Relaxed structures: Ga2O3

The crystal structure of Ga2O3 was changed from C2/m to R-3c or Cmcm. The composition was held, and the atoms and the lattice relaxed within each structure's symmetry.

Ga2O3 (Cmcm), unstable to distortion according to a learned potential, relaxed in PBE:
{"group": "Cmcm", "cell": {"a": 2.815, "b": 9.385, "c": 7.314}, "sites": [["Ga", "4a", 0, 0, 0], ["Ga", "4c", 0, 0.2473, 0.25], ["O", "4c", 0, 0.108, 0.75], ["O", "8f", 0, 0.3637, 0.5754]]}
